Relaxed structures from a DFT study of interstitial P in PbTiO3 (P4mm)

They can include metastable forms and reference structures, such as a clean host or a free molecule. Learned potentials proposed many of the starting structures, and made any amorphous part.

A periodic cell (O36PPb12Ti12, charge -1), relaxed in r2SCAN:
61
Lattice="7.6846 -3.8423 4.4826 3.8423 7.6846 -4.4826 -3.8423 7.6846 4.4826" pbc="T T T"
O 3.84 5.726 -2.812
Ti 5.761 5.838 -2.404
O 1.842 5.93 -0.725
O 5.784 5.91 -0.63
O 1.999 9.49 -0.593
O 1.935 1.896 -0.501
Pb 11.498 3.803 0.02
Pb 3.921 3.955 -0.04
Pb 7.685 3.87 0.067
Pb 3.676 7.617 0.068
Pb 7.77 7.634 0.059
Pb -0.007 7.659 0.152
Pb -0.005 11.485 0.166
Pb 3.754 11.487 0.198
O 1.917 3.989 1.117
O 1.921 -0.047 1.489
O -0.014 1.951 1.522
O 3.848 1.954 1.535
O 7.659 1.925 1.615
O 5.764 3.863 1.624
O 9.642 3.852 1.578
O 5.754 -0.021 1.697
Ti 1.905 2.052 1.713
O -0.012 5.7 1.699
O 7.712 5.693 1.748
O -0.015 9.579 1.741
O 3.841 5.711 1.768
O 1.851 7.627 1.755
O 5.812 7.629 1.82
O 1.889 11.472 1.808
Ti 5.72 1.938 2.03
Ti 9.569 1.934 2.011
O 3.794 9.502 1.988
Ti 9.623 5.746 2.118
Ti 1.916 5.706 2.155
Ti 5.77 5.75 2.19
Ti 5.768 9.536 2.228
Ti -1.912 5.702 2.278
Ti 1.93 9.578 2.265
O 1.965 3.155 3.291
O 5.699 1.952 3.809
O 5.762 -1.972 3.892
O 1.921 5.764 3.927
O -1.845 5.633 4.041
O 5.772 5.693 3.958
O 5.781 9.547 4.032
O 1.88 9.556 4.027
P 1.895 1.683 4.066
Pb 7.608 0.113 4.442
Pb 0.047 7.611 4.535
Pb 3.836 7.633 4.587
Pb 3.965 3.813 4.67
O 5.79 -0.024 6.246
O 0.015 5.737 6.198
O 3.863 5.733 6.231
O 5.752 7.651 6.222
O 1.913 3.79 6.273
O 5.817 3.807 6.329
O 3.906 1.895 6.438
Ti 1.928 5.71 6.617
Ti 5.783 5.736 6.697

A periodic cell (O36PPb12Ti12, charge +1), relaxed in r2SCAN:
61
Lattice="7.6846 -3.8423 4.4826 3.8423 7.6846 -4.4826 -3.8423 7.6846 4.4826" pbc="T T T"
O 3.842 5.78 -2.655
P 3.829 7.652 -2.6
Ti 5.842 5.687 -2.25
O 1.91 1.911 -0.67
O 1.881 5.691 -0.512
O 5.808 5.703 -0.491
O 1.897 9.64 -0.513
Pb 0.015 3.799 0.1
Pb 7.702 3.822 0.108
Pb 0.026 7.678 0.095
Pb 7.687 7.666 0.099
Pb 3.832 11.523 0.097
Pb 0.003 11.579 0.061
Pb 3.856 3.847 0.156
Pb 3.829 7.657 0.195
O 5.747 0.017 1.647
O 7.68 1.899 1.699
O 5.783 3.825 1.738
O 0.001 5.725 1.689
O 7.705 5.722 1.709
O 5.824 7.668 1.749
O 0.011 9.639 1.668
O 3.826 9.649 1.749
O 1.896 11.545 1.716
O 1.94 -0.005 1.811
O 3.829 1.92 1.754
O -0.004 1.955 1.77
O 1.904 3.831 1.764
O 9.601 3.816 1.795
O 3.838 5.7 1.836
O 1.853 7.682 1.793
Ti 5.758 9.601 2.067
Ti 9.526 1.842 2.215
Ti 5.763 1.913 2.167
Ti 1.899 5.769 2.204
Ti 5.766 5.753 2.188
Ti 9.545 5.83 2.215
Ti 1.907 9.606 2.171
Ti 1.964 1.977 2.251
O 5.826 -1.951 3.815
O -1.962 5.837 3.839
O 5.858 9.687 3.833
O 5.801 1.871 3.924
O 5.835 5.789 3.947
O 1.886 9.643 3.935
O 1.907 1.919 4.009
O 1.856 5.797 3.966
Pb 3.862 3.852 4.528
Pb 3.809 7.695 4.531
Pb -0.046 7.716 4.565
O 3.854 5.813 6.049
O 3.858 1.925 6.082
O 1.918 3.858 6.081
O 5.803 3.852 6.08
O 5.779 7.707 6.13
O 5.742 -0.009 6.194
O -0.009 5.764 6.183
Ti 1.925 5.792 6.528
Ti 5.806 5.786 6.524
Ti 5.787 1.926 6.556
Pb 3.843 3.881 8.26

A periodic cell (O36PPb12Ti12, charge +3), relaxed in r2SCAN:
61
Lattice="7.6846 -3.8423 4.4826 3.8423 7.6846 -4.4826 -3.8423 7.6846 4.4826" pbc="T T T"
O 3.89 5.794 -2.814
Ti 5.814 5.686 -2.484
Ti 1.889 9.55 -2.177
O 5.821 5.728 -0.708
O 2.005 5.847 -0.557
O 1.85 1.963 -0.482
O 2.014 9.502 -0.432
Pb 3.993 4.036 -0.089
Pb 7.67 3.883 0.109
Pb 3.887 7.688 0.113
Pb 3.921 11.477 0.08
Pb -0.034 7.723 0.15
Pb -0.028 11.483 0.163
Pb 7.726 7.522 0.562
Ti 1.635 2.203 1.414
O 3.813 1.807 1.542
O 1.874 3.953 1.513
O 5.786 0.004 1.606
O 2.1 0.054 1.617
O -0.103 1.919 1.623
O 1.958 11.5 1.638
O 5.685 3.833 1.674
O 9.636 3.855 1.716
O 3.854 5.744 1.668
O -0.033 5.811 1.719
O 1.951 7.695 1.729
O 3.9 9.595 1.706
O 7.707 1.935 1.767
O -0.004 9.594 1.764
O 5.726 7.644 1.949
O 7.652 5.625 2.01
Ti 5.846 1.955 2.052
Ti 1.941 5.807 2.082
Ti 1.966 9.604 2.139
Ti 9.649 1.953 2.167
Ti 5.7 5.726 2.321
Ti -1.926 5.785 2.303
Ti 5.749 9.604 2.3
P 3.186 0.75 2.622
O 2.178 1.766 3.354
O 5.705 1.902 3.827
O 1.946 5.736 3.849
O 5.676 -1.86 3.907
O 1.989 9.651 3.906
O 5.661 5.675 4.082
O -1.874 5.8 4.056
O 5.737 9.679 4.064
Pb 0.212 7.542 4.239
Pb 7.382 0.255 4.427
Pb 7.492 11.459 4.456
Pb 3.877 7.665 4.608
Pb 3.837 3.806 4.657
O 0.042 5.726 6.03
O 1.935 3.817 6.245
O 3.838 5.771 6.234
O 5.784 7.693 6.231
O 5.728 3.855 6.29
O 5.817 -0.007 6.399
O 3.833 1.922 6.361
Ti 1.892 5.792 6.626
Ti 5.725 5.773 6.66

A periodic cell (O36PPb12Ti12, charge +5), relaxed in r2SCAN:
61
Lattice="7.6846 -3.8423 4.4826 3.8423 7.6846 -4.4826 -3.8423 7.6846 4.4826" pbc="T T T"
O 3.841 6.084 -2.588
O 2.239 7.689 -2.586
O 5.445 7.69 -2.579
O 3.842 9.292 -2.566
P 3.843 7.686 -2.376
Ti 5.897 5.644 -2.327
O 1.906 1.897 -0.56
O 5.847 5.647 -0.57
O 1.83 5.673 -0.543
O 1.824 9.696 -0.533
Pb 7.61 3.807 -0.008
Pb 3.854 3.858 0.041
Pb 3.888 11.509 0.048
Pb -0.014 7.672 0.07
Pb 7.666 7.721 0.056
Pb 3.838 7.663 0.312
O 3.82 5.771 1.627
O 1.977 7.685 1.636
O 5.717 7.652 1.625
O 3.835 9.592 1.601
O 5.821 0.037 1.653
O 3.826 1.817 1.737
O 7.698 2.011 1.717
O 5.697 3.813 1.69
O 7.687 5.677 1.719
O 0.004 5.808 1.72
O 0.001 9.56 1.693
O 1.859 11.543 1.693
O 1.846 3.831 1.761
Ti 5.755 5.699 2.124
Ti 1.886 5.764 2.141
Ti 1.885 9.612 2.095
Ti 5.764 9.599 2.098
Ti 9.477 1.804 2.187
Ti 5.763 1.917 2.16
Ti 2.05 2.044 2.212
Ti 9.471 5.881 2.199
O 5.806 -1.908 3.894
O 5.794 1.878 3.923
O -1.938 5.796 3.936
O 1.935 5.827 3.905
O 5.77 5.776 3.884
O 1.939 9.607 3.86
O 5.781 9.624 3.862
O 2.007 1.983 3.97
Pb 7.656 0.057 4.492
Pb 7.655 7.634 4.46
Pb 0.086 7.708 4.454
Pb 3.82 7.656 4.508
Pb 3.877 3.872 4.552
O 5.843 -0.018 6.219
O 3.854 1.891 6.241
O 1.953 3.869 6.239
O 3.868 5.773 6.231
O -0.001 5.863 6.181
O 5.854 7.707 6.194
O 5.698 3.841 6.263
Ti 1.928 5.842 6.611
Ti 5.811 5.783 6.642
Ti 5.807 1.913 6.654
Pb 3.828 3.873 8.105

A periodic cell (O36PPb12Ti12, atomic moments summing to 0.6 μB), relaxed in r2SCAN:
61
Lattice="7.6846 -3.8423 4.4826 3.8423 7.6846 -4.4826 -3.8423 7.6846 4.4826" pbc="T T T"
O 3.836 5.748 -2.831
Ti 5.751 5.846 -2.4
O 1.91 5.94 -0.694
O 5.769 5.939 -0.628
O 1.996 9.492 -0.584
O 1.94 1.917 -0.491
Pb 3.93 3.947 -0.02
Pb 7.676 3.843 0.08
Pb 7.833 7.524 0.127
Pb 3.625 7.558 0.134
Pb -0.021 7.678 0.147
Pb -0.003 11.492 0.151
Pb 3.746 11.558 0.198
O 1.919 3.981 1.188
O 1.918 -0.058 1.42
O -0.005 1.938 1.547
O 3.849 1.94 1.544
O 5.763 3.855 1.646
O 9.631 3.856 1.59
O 5.754 -0.02 1.683
O 7.669 1.92 1.652
Ti 1.919 2.021 1.672
O -0.02 5.714 1.689
O 3.843 5.725 1.747
O 7.708 5.714 1.732
O -0.007 9.585 1.747
O 1.864 7.639 1.755
O 1.885 11.504 1.797
O 5.797 7.624 1.893
O 3.81 9.544 1.891
Ti 9.587 1.942 2.031
Ti 5.727 1.93 2.061
Ti 1.9 5.708 2.147
Ti 9.645 5.73 2.134
Ti 5.771 5.751 2.209
Ti 5.765 9.538 2.234
Ti -1.896 9.597 2.219
Ti 1.936 9.605 2.238
O 1.966 3.015 3.356
O 5.702 1.932 3.834
O 5.72 -1.917 3.899
O 1.906 5.703 3.915
P 1.9 1.551 4.02
O -1.875 5.63 3.985
O 5.773 5.683 3.978
O 1.923 9.578 3.997
O 5.762 9.56 4.034
Pb 7.617 0.109 4.45
Pb 0.062 7.617 4.516
Pb 7.652 11.479 4.487
Pb 3.844 7.658 4.6
Pb 3.961 3.889 4.677
O 5.785 -0.028 6.204
O 0.007 5.753 6.182
O 3.86 5.75 6.248
O 5.76 7.663 6.229
O 1.914 3.803 6.263
O 5.802 3.824 6.322
O 3.877 1.903 6.352
Ti 1.919 5.721 6.617
Ti 5.758 1.875 6.711

A periodic cell (O36PPb12Ti12, charge +4, atomic moments summing to 0.7 μB), relaxed in r2SCAN:
61
Lattice="7.6846 -3.8423 4.4826 3.8423 7.6846 -4.4826 -3.8423 7.6846 4.4826" pbc="T T T"
O 3.845 6.068 -2.717
P 3.846 7.689 -2.389
Ti 5.865 5.659 -2.343
O 1.925 1.928 -0.616
O 1.867 5.696 -0.582
O 5.808 5.678 -0.582
O 1.87 9.66 -0.557
Pb 7.612 3.833 -0.003
Pb -0.007 3.888 0.013
Pb 3.845 3.871 0.078
Pb 0.012 7.665 0.094
Pb 7.658 7.708 0.079
Pb 3.874 11.488 0.078
Pb 3.829 7.651 0.354
O 5.81 0.045 1.635
O 3.816 1.833 1.743
O 7.701 2.002 1.699
O 5.718 3.819 1.698
O 7.696 5.651 1.72
O 0.008 5.769 1.702
O 0.014 9.589 1.668
O 3.827 9.645 1.729
O 1.837 11.549 1.691
O 1.629 0.008 1.783
O 0.003 1.632 1.783
O 1.822 3.82 1.771
O 9.906 3.849 1.762
O 3.814 5.708 1.786
O 5.79 7.643 1.75
O 1.904 7.678 1.787
Ti 9.5 1.827 2.144
Ti 5.763 1.929 2.15
Ti 5.758 9.587 2.131
Ti 2.025 2.027 2.211
Ti 5.754 5.709 2.189
Ti 1.888 5.759 2.218
Ti 9.493 5.854 2.172
Ti 1.888 9.61 2.153
O 5.798 -1.898 3.85
O 5.796 1.878 3.912
O 5.805 5.747 3.946
O -1.923 5.775 3.903
O 1.892 9.649 3.916
O 5.807 9.645 3.889
O 1.967 1.946 3.97
O 1.886 5.787 3.981
Pb 3.873 3.849 4.549
Pb 7.685 7.644 4.455
Pb 0.049 7.721 4.467
Pb 3.825 7.669 4.523
O 5.822 -0.031 6.191
O 3.861 1.915 6.217
O 5.727 3.841 6.236
O 1.967 3.867 6.225
O 3.87 5.784 6.193
O -0.019 5.857 6.178
O 5.852 7.722 6.152
Ti 5.815 1.905 6.626
Ti 1.917 5.839 6.569
Ti 5.825 5.793 6.585
Pb 3.831 3.893 8.105

A periodic cell (O36PPb12Ti12, charge +4, atomic moments summing to 0.7 μB), relaxed in r2SCAN:
61
Lattice="7.6846 -3.8423 4.4826 3.8423 7.6846 -4.4826 -3.8423 7.6846 4.4826" pbc="T T T"
O 3.848 5.798 -2.892
Ti 5.787 5.777 -2.434
Pb 3.778 3.83 -1.026
O 1.981 1.983 -0.724
O 1.976 5.725 -0.707
O 5.696 5.704 -0.673
O 1.952 9.488 -0.565
Pb 7.676 3.864 -0.044
Pb 3.833 7.636 0.03
Pb 0.013 11.548 -0.014
Pb 0.005 7.648 0.061
Pb 7.676 7.641 0.104
Pb 3.814 11.5 0.077
P 3.818 3.82 1.6
O 9.628 3.876 1.587
O 0.004 9.556 1.615
O 1.889 11.512 1.624
O 2.001 0.035 1.675
O 5.66 0.032 1.688
O 0.02 1.979 1.727
O 7.619 2.026 1.691
O 0.011 5.62 1.726
O 1.965 7.608 1.723
O 3.826 9.586 1.684
O 3.818 2.19 1.85
O 7.624 5.636 1.777
O 5.64 7.613 1.817
O 2.196 3.815 1.88
O 5.433 3.82 1.884
O 3.813 5.445 1.871
Ti 9.579 1.982 2.013
Ti 1.943 9.573 2.061
Ti 1.799 1.796 2.241
Ti 5.836 1.8 2.218
Ti 9.596 5.727 2.16
Ti 1.788 5.824 2.25
Ti 5.704 9.592 2.168
Ti 5.837 5.825 2.285
O 1.846 9.663 3.822
O 5.738 -1.892 3.864
O -1.895 5.774 3.896
O 5.694 9.664 3.934
O 1.832 1.767 3.991
O 5.814 1.758 3.975
O 1.811 5.83 3.998
O 5.784 5.76 4.039
Pb -0.052 7.69 4.442
Pb 7.627 -0.069 4.485
Pb 3.811 7.683 4.534
Pb 7.645 11.52 4.472
Pb 3.793 3.77 4.749
O -0.019 5.731 6.141
O 3.798 5.769 6.134
O 5.744 7.713 6.089
O 5.693 -0.068 6.197
O 3.794 1.854 6.225
O 1.901 3.82 6.208
O 5.744 3.776 6.158
Ti 5.728 5.724 6.472
Ti 5.74 1.852 6.619
Ti 1.865 5.755 6.576

A periodic cell (O36PPb12Ti12, charge +3), relaxed in r2SCAN:
61
Lattice="7.6846 -3.8423 4.4826 3.8423 7.6846 -4.4826 -3.8423 7.6846 4.4826" pbc="T T T"
O 3.862 5.695 -2.741
Ti 5.814 5.77 -2.352
Ti 2.051 5.846 -2.281
Ti 1.936 9.59 -2.2
O 1.969 1.865 -0.593
O 5.862 5.718 -0.59
O 1.974 5.746 -0.519
O 1.892 9.578 -0.438
Pb 7.745 3.882 0.004
Pb 3.875 11.516 0.036
Pb 0.025 11.569 -0.001
Pb 0.035 0.053 0.095
Pb 3.848 3.858 0.095
Pb 0.057 7.612 0.092
Pb 7.781 7.641 0.103
Pb 3.921 7.655 0.057
Pb 0.024 3.79 0.383
O 6.088 0.011 1.641
O 2.01 11.569 1.61
O 1.948 -0.021 1.698
O 7.752 1.663 1.656
O 3.914 1.802 1.717
O 5.863 3.799 1.668
O 7.749 5.732 1.678
O 3.916 5.751 1.716
O 2.036 7.691 1.74
O 5.807 7.672 1.725
O 3.919 9.608 1.664
O 0.02 9.673 1.696
O 2.056 3.788 1.84
O 9.551 3.81 1.77
O 0.026 5.84 1.834
O 0.018 1.8 1.92
Ti 5.882 9.634 2.045
Ti 1.95 9.678 2.028
Ti 5.732 1.986 2.135
Ti 5.865 5.738 2.129
Ti -1.799 9.517 2.124
P 7.746 0.002 2.15
Ti 1.964 1.863 2.238
Ti 1.959 5.732 2.17
Pb 3.843 7.802 3.696
O 5.794 -1.968 3.829
O 2.023 9.624 3.796
O 5.841 9.629 3.809
O 5.82 1.939 3.892
O 5.856 5.732 3.882
O 2.024 5.808 3.922
O 2.044 1.866 3.995
O -1.948 5.844 3.97
Pb 3.927 3.813 4.455
Pb -0.027 7.697 4.489
O 3.918 1.922 6.126
O 2.048 3.879 6.094
O 0.065 5.828 6.135
O 3.907 6.04 6.141
O 5.723 3.862 6.178
O 5.576 7.694 6.176
O 5.725 -0.017 6.404
Ti 1.891 5.689 6.552
Ti 5.779 1.919 6.693

A periodic cell (O36PPb12Ti12, atomic moments summing to 0.7 μB), relaxed in r2SCAN:
61
Lattice="7.6846 -3.8423 4.4826 3.8423 7.6846 -4.4826 -3.8423 7.6846 4.4826" pbc="T T T"
Pb 3.851 7.67 -4.371
O 3.857 5.741 -2.626
Ti 5.74 5.738 -2.286
O 1.848 9.729 -0.571
O 1.914 1.876 -0.491
O 1.879 5.687 -0.488
O 5.8 5.698 -0.528
Pb 3.743 7.587 -0.053
Pb 7.736 7.595 -0.005
Pb 3.824 3.828 0.067
Pb 7.626 3.812 0.081
Pb -0.012 3.854 0.076
Pb -0.008 7.686 0.052
Pb 0.058 11.391 0.18
Ti 5.734 9.756 1.327
O 5.737 7.622 1.396
O 3.791 9.618 1.383
O 3.829 1.914 1.641
O 1.891 3.818 1.644
O 3.82 5.719 1.637
O -0.036 5.759 1.64
O 7.682 5.763 1.648
O 1.941 7.669 1.621
O 1.921 -0.02 1.681
O -0.022 1.924 1.681
O 5.736 3.82 1.654
O 1.971 11.529 1.744
O 5.668 -0.024 1.831
O 7.629 1.871 1.794
O 0.006 9.567 1.778
Ti 1.904 1.905 2.036
O 9.584 3.872 2.012
Ti 1.888 5.752 2.045
Ti 5.758 5.783 2.013
Ti 9.577 5.75 2.147
Ti 1.968 9.571 2.079
Ti 5.753 1.929 2.173
Ti 9.573 1.899 2.19
P 5.711 8.866 3.467
O 1.927 1.863 3.825
O 5.757 5.724 3.797
O -2.031 5.755 3.793
O 1.867 5.766 3.812
O 2.083 9.514 3.842
O 5.718 -2.062 3.933
O 5.752 2.018 3.933
Pb -0.184 4.007 4.42
Pb 4.005 4.004 4.422
Pb 3.662 7.557 4.627
Pb -0.014 7.668 4.593
O 5.773 9.979 4.603
O 3.844 1.979 5.918
O 5.725 0.015 6.105
O 1.855 3.884 6.067
O 5.754 3.881 6.117
O -0.029 5.758 6.133
O 3.816 5.695 6.261
O 5.742 7.639 6.28
Ti 5.696 1.934 6.494
Ti 1.893 5.739 6.659
Ti 5.759 5.762 6.705

A periodic cell (O36PPb12Ti12, charge +3), relaxed in r2SCAN:
61
Lattice="7.6846 -3.8423 4.4826 3.8423 7.6846 -4.4826 -3.8423 7.6846 4.4826" pbc="T T T"
O 3.848 5.848 -2.993
Ti 5.781 5.774 -2.477
Pb 3.793 3.85 -1.035
O 2.002 2.003 -0.771
O 1.973 5.728 -0.754
O 5.703 5.712 -0.709
O 1.973 9.446 -0.565
Pb 7.659 3.864 -0.022
Pb 0.039 7.62 0.061
Pb 3.832 7.612 0.07
Pb 7.668 7.613 0.144
Pb 3.816 11.511 0.066
P 3.816 3.806 1.512
O 0.012 9.532 1.532
O 1.938 11.516 1.528
O 9.618 3.876 1.558
O 2.002 0.039 1.663
O 5.668 0.044 1.704
O 0.025 1.963 1.739
O 7.605 2.045 1.69
O 0.028 5.604 1.735
O 1.964 7.601 1.735
O 3.822 9.569 1.668
O 7.615 5.631 1.798
O 5.637 7.6 1.839
O 3.821 2.152 1.942
O 3.808 5.462 1.941
Ti 9.583 1.967 1.964
O 2.186 3.801 1.988
O 5.437 3.81 1.984
Ti 1.93 9.586 2.02
Ti 9.597 5.709 2.164
Ti 5.693 9.589 2.151
Ti 1.816 1.792 2.286
Ti 5.827 1.807 2.274
Ti 1.807 5.818 2.296
Ti 5.816 5.805 2.332
O 1.84 9.7 3.782
O 5.719 -1.874 3.861
O -1.867 5.803 3.878
O 5.654 9.683 3.917
O 1.82 1.717 4.04
O 5.844 1.72 4.035
O 1.795 5.861 4.046
O 5.774 5.755 4.083
Pb 7.652 -0.085 4.517
Pb -0.048 7.736 4.461
Pb 3.784 7.717 4.531
Pb 7.695 7.716 4.463
Pb 3.794 3.772 4.724
O 5.69 7.724 5.991
O 5.747 3.774 6.147
O -0.02 5.755 6.132
O 3.792 5.754 6.135
O 5.698 -0.081 6.226
O 3.793 1.855 6.238
O 1.884 3.821 6.206
Ti 5.736 5.74 6.421
Ti 5.748 1.856 6.603
Ti 1.864 5.766 6.569
Pb 3.814 3.858 8.935

A periodic cell (O69PPb23Ti23, charge -1), relaxed in r2SCAN:
116
Lattice="-11.5269 3.8423 0 0 -11.5269 4.4826 -3.8423 7.6846 8.9651" pbc="T T T"
Pb -11.534 3.823 0.041
O -9.596 3.819 1.463
O -3.838 -1.907 1.638
O -5.746 0.021 1.645
O -9.599 0.053 1.618
O -1.896 0.021 1.677
O -11.529 1.93 1.699
O -7.654 1.934 1.676
O -3.826 1.94 1.663
Ti -5.744 -1.895 2.073
Ti -1.926 -1.912 2.087
Ti -9.612 -1.845 2.065
Ti -5.733 1.929 2.116
Ti -1.899 1.949 2.068
Ti -9.594 1.994 2.087
O -5.721 -1.857 3.84
O -9.606 -1.712 3.807
O -1.845 1.913 3.839
O -9.594 -5.796 3.931
O -5.698 -5.778 3.869
O -1.974 -5.698 3.857
O -1.982 -1.948 3.851
O -5.691 1.879 3.876
O -9.588 2.033 3.855
P -9.631 5.502 4.048
Pb -11.592 -3.716 4.421
Pb -7.597 -3.732 4.42
Pb -7.656 -7.707 4.52
Pb -3.852 -7.649 4.574
Pb -3.817 -3.818 4.577
Pb -11.531 0.047 4.576
Pb -7.686 0.048 4.574
Pb -3.865 0.005 4.616
Pb -11.713 3.802 4.58
Pb -7.551 3.805 4.583
Pb -3.84 3.812 4.653
O -9.598 -3.674 5.607
O -11.537 -5.691 5.988
O -7.659 -5.717 5.986
O -1.938 -7.646 6.15
O -5.772 -3.821 6.149
O -11.552 -1.902 6.122
O -7.668 -1.895 6.12
O -9.612 0.014 6.099
O -5.768 -7.67 6.161
O -3.853 -5.742 6.172
Ti -9.6 -5.625 6.178
O -1.943 -3.837 6.189
O -3.846 -1.937 6.194
O -5.733 -0.01 6.185
O -3.845 1.902 6.198
O -13.497 7.661 6.248
O -11.549 1.883 6.271
O -7.668 1.864 6.276
O -13.509 3.827 6.294
O -9.593 3.812 6.3
O -5.698 3.828 6.288
O -11.593 5.732 6.447
O -7.63 5.752 6.412
Ti -9.606 -1.894 6.526
Ti -1.934 -5.753 6.627
Ti -5.777 -5.741 6.577
Ti -5.762 -1.921 6.63
Ti -1.938 -1.936 6.706
Ti -9.613 1.935 6.665
Ti -5.754 1.902 6.695
Ti -9.619 5.736 6.685
Ti -5.771 5.758 6.725
Ti -13.458 5.745 6.765
O -9.585 -4.551 7.775
O -5.845 -5.776 8.344
O -9.614 -1.856 8.289
O -13.445 -1.932 8.393
O -5.78 -1.94 8.395
O -9.621 1.868 8.43
O -13.466 9.592 8.376
O -13.484 1.888 8.464
O -5.74 1.876 8.451
O -13.522 5.755 8.533
O -9.601 5.754 8.483
O -5.709 5.762 8.488
Pb -7.71 -0.021 9.047
Pb -7.712 3.859 9.039
Pb -7.684 7.699 9.039
Pb -3.836 -3.854 9.116
Pb -11.614 -3.829 9.121
Pb -7.589 -3.812 9.119
Pb -11.505 -0.015 9.072
Pb -3.851 -0.004 9.113
Pb -11.523 3.855 9.095
Pb -3.841 3.868 9.061
Pb -11.509 7.704 9.051
O -3.842 -5.764 10.648
O -9.604 -0.018 10.642
O -7.694 1.912 10.606
O -9.606 3.841 10.646
O -5.783 3.85 10.621
O -11.517 5.787 10.631
O -9.613 -3.85 10.715
O -5.712 -3.841 10.74
O -11.533 -1.914 10.68
O -7.684 -1.92 10.67
O -3.839 -1.91 10.698
O -13.465 0.003 10.672
O -5.769 -0.001 10.675
O -11.53 1.908 10.678
O -3.861 1.938 10.663
O -13.443 3.846 10.713
Ti -13.464 -1.922 11.109
Ti -9.601 -1.946 11.119
Ti -5.766 -1.907 11.137
Ti -13.441 1.93 11.12
Ti -9.592 1.909 11.081
Ti -5.789 1.948 11.057
O -9.581 -1.925 12.876
O -5.816 -1.897 12.887

A periodic cell (O69PPb23Ti23, charge +1), relaxed in r2SCAN:
116
Lattice="-11.5269 3.8423 0 0 -11.5269 4.4826 -3.8423 7.6846 8.9651" pbc="T T T"
O -5.745 0.004 1.632
O -3.845 -1.916 1.663
O -9.619 0.011 1.651
O -1.904 -0.021 1.746
O -7.672 1.91 1.65
O -3.823 1.912 1.655
O -9.592 3.821 1.728
O -11.531 1.95 1.766
P -11.538 3.782 1.812
Ti -9.614 -1.926 2.085
Ti -5.781 -1.912 2.101
Ti -5.75 1.91 2.104
Ti -2.016 -2.002 2.184
Ti -9.511 1.845 2.166
Ti -1.964 1.992 2.162
O -9.631 -5.801 3.757
O -5.772 -5.784 3.847
O -9.61 -1.946 3.844
O -1.911 -5.784 3.859
O -1.969 -1.963 3.937
O -5.777 -1.931 3.86
O -9.557 1.883 3.92
O -5.763 1.905 3.858
O -1.927 1.945 3.915
O -9.584 5.781 3.901
Pb -7.684 -7.682 4.513
Pb -3.853 -7.669 4.529
Pb -11.522 -3.85 4.525
Pb -7.664 -3.83 4.532
Pb -3.854 3.836 4.536
Pb -3.853 -3.852 4.588
Pb -11.526 -0.003 4.585
Pb -7.665 -0.012 4.575
Pb -3.84 -0.006 4.594
Pb -7.696 3.827 4.564
Pb -11.521 3.854 4.639
O -5.763 -7.702 6.109
O -1.925 -7.689 6.134
O -7.688 -5.786 6.119
O -3.845 -5.785 6.145
O -5.779 -3.861 6.147
O -9.585 -3.849 6.128
O -11.521 -1.94 6.127
O -7.68 -1.934 6.128
O -5.78 3.837 6.121
O -7.681 5.78 6.127
O -13.455 7.69 6.118
O -11.521 -5.727 6.195
O -1.929 -3.86 6.167
O -3.851 -1.951 6.168
O -9.59 -0.015 6.155
O -5.746 -0.006 6.157
O -11.521 1.872 6.219
O -7.671 1.895 6.152
O -3.849 1.946 6.15
O -13.497 3.847 6.227
O -9.549 3.846 6.226
O -11.517 5.821 6.232
Ti -5.782 5.752 6.51
Ti -5.761 -5.786 6.589
Ti -1.909 -5.762 6.597
Ti -9.547 -5.707 6.628
Ti -9.6 -1.916 6.588
Ti -5.766 -1.928 6.604
Ti -1.918 -1.92 6.622
Ti -9.592 1.92 6.613
Ti -5.76 1.925 6.598
Ti -13.452 5.784 6.611
Ti -9.591 5.783 6.61
O -5.788 -5.799 8.344
O -9.6 -1.93 8.344
O -5.71 5.818 8.276
O -13.492 9.652 8.267
O -13.421 -1.947 8.353
O -5.785 -1.91 8.361
O -13.437 1.926 8.381
O -9.564 1.926 8.377
O -5.758 1.961 8.358
O -13.476 5.828 8.373
O -9.568 5.813 8.377
Pb -3.841 -3.838 8.949
Pb -11.502 -3.851 9.04
Pb -7.685 -3.827 9.011
Pb -11.501 -0.001 8.994
Pb -7.696 0.019 9.012
Pb -3.839 0.023 8.986
Pb -7.702 3.827 9.012
Pb -3.844 3.848 9
Pb -11.505 3.862 9.011
Pb -11.501 7.67 8.999
Pb -7.673 7.681 9.005
O -3.845 -5.773 10.523
O -5.773 -3.833 10.523
O -3.838 -1.891 10.512
O -13.421 0.002 10.513
O -9.574 -3.828 10.627
O -11.51 -1.928 10.602
O -7.685 -1.898 10.594
O -9.601 0.008 10.609
O -5.763 0.021 10.588
O -11.507 1.938 10.57
O -7.677 1.941 10.61
O -3.842 1.936 10.604
O -5.751 3.85 10.627
O -13.434 3.863 10.569
O -9.605 3.857 10.599
O -11.527 5.79 10.597
Ti -13.428 -1.934 10.982
Ti -5.774 -1.894 10.975
Ti -13.419 1.942 10.952
Ti -9.596 1.927 11.049
Ti -9.595 -1.915 11.06
Ti -5.755 1.915 11.066
Pb -3.83 -3.824 12.704
O -5.714 -1.957 12.743
O -9.589 -1.922 12.824
